Relaxed structures: CrAs2

A uniaxial stress strained CrAs2 along [001]. Positive strain is tensile. The atoms and the rest of the lattice relaxed, so that the only stress is the imposed one.

CrAs2 (C2/m), relaxed in AM05 (VASP):
{"group": "C2/m", "cell": {"a": 8.788, "b": 3.158, "c": 7.313, "beta": 119.84}, "sites": [["As", "4i", 0.0967, 0.5, 0.8933], ["As", "4i", 0.1498, 0, 0.5367], ["Cr", "4i", 0.153, 0, 0.1995]]}

CrAs2 (C2/m), relaxed in r2SCAN+SOC (our DFT code):
{"group": "C2/m", "cell": {"a": 8.84, "b": 3.2, "c": 7.402, "beta": 120.08}, "sites": [["As", "4i", 0.0958, 0.5, 0.8968], ["As", "4i", 0.1488, 0, 0.5351], ["Cr", "4i", 0.1546, 0, 0.2016]]}

CrAs2 (C2/m), relaxed in HSE06 (our DFT code):
{"group": "C2/m", "cell": {"a": 8.805, "b": 3.132, "c": 7.375, "beta": 120.31}, "sites": [["As", "4i", 0.0934, 0.5, 0.8956], ["As", "4i", 0.1462, 0, 0.5325], ["Cr", "4i", 0.1577, 0, 0.2037]]}

CrAs2 (C2/m), relaxed in HSEsol (our DFT code):
{"group": "C2/m", "cell": {"a": 8.724, "b": 3.106, "c": 7.31, "beta": 120.25}, "sites": [["As", "4i", 0.0939, 0.5, 0.8951], ["As", "4i", 0.1466, 0, 0.533], ["Cr", "4i", 0.1573, 0, 0.2033]]}

CrAs2 (C2/m), relaxed in rev-vdW-DF2 (CP2K):
{"group": "C2/m", "cell": {"a": 8.979, "b": 3.241, "c": 7.434, "beta": 120.0}, "sites": [["As", "4i", 0.0955, 0.5, 0.894], ["As", "4i", 0.1505, 0, 0.5378], ["Cr", "4i", 0.1524, 0, 0.1991]]}

CrAs2 (C2/m), +1.5% uniaxial strain along [001], relaxed in r2SCAN (our DFT code):
{"group": "C2/m", "cell": {"a": 8.863, "b": 3.186, "c": 7.509, "beta": 120.48}, "sites": [["As", "4i", 0.0955, 0.5, 0.8976], ["As", "4i", 0.1486, 0, 0.5343], ["Cr", "4i", 0.1546, 0, 0.2024]]}

CrAs2 (C2/m), +1.5% uniaxial strain along [001], relaxed in PBEsol (our DFT code):
{"group": "C2/m", "cell": {"a": 8.806, "b": 3.156, "c": 7.43, "beta": 120.23}, "sites": [["As", "4i", 0.0962, 0.5, 0.8942], ["As", "4i", 0.1495, 0, 0.5357], ["Cr", "4i", 0.1534, 0, 0.2007]]}

CrAs2 (C2/m), +1.5% uniaxial strain along [001], relaxed in OFR2 (VASP):
{"group": "C2/m", "cell": {"a": 8.845, "b": 3.176, "c": 7.466, "beta": 120.44}, "sites": [["As", "4i", 0.0956, 0.5, 0.896], ["As", "4i", 0.149, 0, 0.5352], ["Cr", "4i", 0.1541, 0, 0.2015]]}

CrAs2 (C2/m), +1.5% uniaxial strain along [001], relaxed in HSE06 (our DFT code):
{"group": "C2/m", "cell": {"a": 8.835, "b": 3.119, "c": 7.485, "beta": 120.71}, "sites": [["As", "4i", 0.0929, 0.5, 0.8963], ["As", "4i", 0.146, 0, 0.5319], ["Cr", "4i", 0.1575, 0, 0.2044]]}

CrAs2 (C2/m), +1.5% uniaxial strain along [001], relaxed in HSEsol (our DFT code):
{"group": "C2/m", "cell": {"a": 8.751, "b": 3.093, "c": 7.42, "beta": 120.65}, "sites": [["As", "4i", 0.0935, 0.5, 0.8958], ["As", "4i", 0.1464, 0, 0.5323], ["Cr", "4i", 0.1572, 0, 0.204]]}

CrAs2 (C2/m), +3% uniaxial strain along [001], relaxed in r2SCAN (our DFT code):
{"group": "C2/m", "cell": {"a": 8.891, "b": 3.173, "c": 7.62, "beta": 120.92}, "sites": [["As", "4i", 0.0952, 0.5, 0.8986], ["As", "4i", 0.1484, 0, 0.5337], ["Cr", "4i", 0.1545, 0, 0.2031]]}

CrAs2 (C2/m), +3% uniaxial strain along [001], relaxed in PBEsol (our DFT code):
{"group": "C2/m", "cell": {"a": 8.825, "b": 3.143, "c": 7.539, "beta": 120.64}, "sites": [["As", "4i", 0.0959, 0.5, 0.8949], ["As", "4i", 0.1494, 0, 0.535], ["Cr", "4i", 0.1536, 0, 0.2015]]}

CrAs2 (C2/m), +3% uniaxial strain along [001], relaxed in OFR2 (VASP):
{"group": "C2/m", "cell": {"a": 8.87, "b": 3.162, "c": 7.577, "beta": 120.87}, "sites": [["As", "4i", 0.0953, 0.5, 0.8969], ["As", "4i", 0.1488, 0, 0.5345], ["Cr", "4i", 0.1541, 0, 0.2023]]}

CrAs2 (C2/m), +3% uniaxial strain along [001], relaxed in HSE06 (our DFT code):
{"group": "C2/m", "cell": {"a": 8.868, "b": 3.109, "c": 7.595, "beta": 121.16}, "sites": [["As", "4i", 0.0925, 0.5, 0.8972], ["As", "4i", 0.146, 0, 0.5314], ["Cr", "4i", 0.1572, 0, 0.2049]]}

CrAs2 (C2/m), +3% uniaxial strain along [001], relaxed in HSEsol (our DFT code):
{"group": "C2/m", "cell": {"a": 8.781, "b": 3.083, "c": 7.529, "beta": 121.09}, "sites": [["As", "4i", 0.0931, 0.5, 0.8966], ["As", "4i", 0.1464, 0, 0.5319], ["Cr", "4i", 0.1569, 0, 0.2045]]}

CrAs2 (C2/m), +4.5% uniaxial strain along [001], relaxed in r2SCAN (our DFT code):
{"group": "C2/m", "cell": {"a": 8.925, "b": 3.162, "c": 7.731, "beta": 121.39}, "sites": [["As", "4i", 0.0948, 0.5, 0.8996], ["As", "4i", 0.1483, 0, 0.5333], ["Cr", "4i", 0.1543, 0, 0.2036]]}

CrAs2 (C2/m), +4.5% uniaxial strain along [001], relaxed in PBEsol (our DFT code):
{"group": "C2/m", "cell": {"a": 8.85, "b": 3.131, "c": 7.649, "beta": 121.06}, "sites": [["As", "4i", 0.0956, 0.5, 0.8956], ["As", "4i", 0.1492, 0, 0.5344], ["Cr", "4i", 0.1536, 0, 0.2021]]}

CrAs2 (C2/m), +4.5% uniaxial strain along [001], relaxed in AM05 (VASP):
{"group": "C2/m", "cell": {"a": 8.845, "b": 3.12, "c": 7.641, "beta": 121.05}, "sites": [["As", "4i", 0.0959, 0.5, 0.8956], ["As", "4i", 0.1493, 0, 0.5345], ["Cr", "4i", 0.1535, 0, 0.2019]]}

CrAs2 (C2/m), +4.5% uniaxial strain along [001], relaxed in r2SCAN+SOC (our DFT code):
{"group": "C2/m", "cell": {"a": 8.928, "b": 3.161, "c": 7.735, "beta": 121.4}, "sites": [["As", "4i", 0.0948, 0.5, 0.8996], ["As", "4i", 0.1482, 0, 0.5332], ["Cr", "4i", 0.1543, 0, 0.2037]]}

CrAs2 (C2/m), +4.5% uniaxial strain along [001], relaxed in OFR2 (VASP):
{"group": "C2/m", "cell": {"a": 8.899, "b": 3.15, "c": 7.687, "beta": 121.32}, "sites": [["As", "4i", 0.095, 0.5, 0.8978], ["As", "4i", 0.1487, 0, 0.534], ["Cr", "4i", 0.154, 0, 0.2029]]}

CrAs2 (C2/m), +4.5% uniaxial strain along [001], relaxed in HSE06 (our DFT code):
{"group": "C2/m", "cell": {"a": 8.906, "b": 3.102, "c": 7.706, "beta": 121.63}, "sites": [["As", "4i", 0.0922, 0.5, 0.8984], ["As", "4i", 0.1459, 0, 0.5311], ["Cr", "4i", 0.157, 0, 0.2053]]}

CrAs2 (C2/m), +4.5% uniaxial strain along [001], relaxed in HSEsol (our DFT code):
{"group": "C2/m", "cell": {"a": 8.815, "b": 3.076, "c": 7.639, "beta": 121.53}, "sites": [["As", "4i", 0.0928, 0.5, 0.8976], ["As", "4i", 0.1464, 0, 0.5316], ["Cr", "4i", 0.1568, 0, 0.2048]]}

CrAs2 (C2/m), +4.5% uniaxial strain along [001], relaxed in rev-vdW-DF2 (CP2K):
{"group": "C2/m", "cell": {"a": 9.054, "b": 3.195, "c": 7.769, "beta": 121.31}, "sites": [["As", "4i", 0.0944, 0.5, 0.8965], ["As", "4i", 0.1494, 0, 0.5352], ["Cr", "4i", 0.153, 0, 0.2019]]}

CrAs2 (C2/m), +4.5% uniaxial strain along [001], other dimensions held, relaxed in r2SCAN (our DFT code):
{"group": "C2/m", "cell": {"a": 8.939, "b": 3.202, "c": 7.731, "beta": 121.16}, "sites": [["As", "4i", 0.0946, 0.5, 0.8997], ["As", "4i", 0.149, 0, 0.5339], ["Cr", "4i", 0.154, 0, 0.2035]]}

CrAs2 (C2/m), +4.5% uniaxial strain along [001], other dimensions held, relaxed in PBEsol (our DFT code):
{"group": "C2/m", "cell": {"a": 8.891, "b": 3.17, "c": 7.649, "beta": 120.93}, "sites": [["As", "4i", 0.0955, 0.5, 0.8963], ["As", "4i", 0.1498, 0, 0.535], ["Cr", "4i", 0.1532, 0, 0.2019]]}

CrAs2 (C2/m), +4.5% uniaxial strain along [001], other dimensions held, relaxed in OFR2 (VASP):
{"group": "C2/m", "cell": {"a": 8.926, "b": 3.192, "c": 7.687, "beta": 121.13}, "sites": [["As", "4i", 0.0948, 0.5, 0.8981], ["As", "4i", 0.1494, 0, 0.5347], ["Cr", "4i", 0.1536, 0, 0.2027]]}

CrAs2 (C2/m), +4.5% uniaxial strain along [001], other dimensions held, relaxed in HSE06 (our DFT code):
{"group": "C2/m", "cell": {"a": 8.909, "b": 3.132, "c": 7.706, "beta": 121.39}, "sites": [["As", "4i", 0.092, 0.5, 0.8982], ["As", "4i", 0.1465, 0, 0.5318], ["Cr", "4i", 0.1569, 0, 0.2053]]}

CrAs2 (C2/m), +4.5% uniaxial strain along [001], other dimensions held, relaxed in HSEsol (our DFT code):
{"group": "C2/m", "cell": {"a": 8.823, "b": 3.106, "c": 7.639, "beta": 121.34}, "sites": [["As", "4i", 0.0926, 0.5, 0.8976], ["As", "4i", 0.1468, 0, 0.5321], ["Cr", "4i", 0.1566, 0, 0.2049]]}
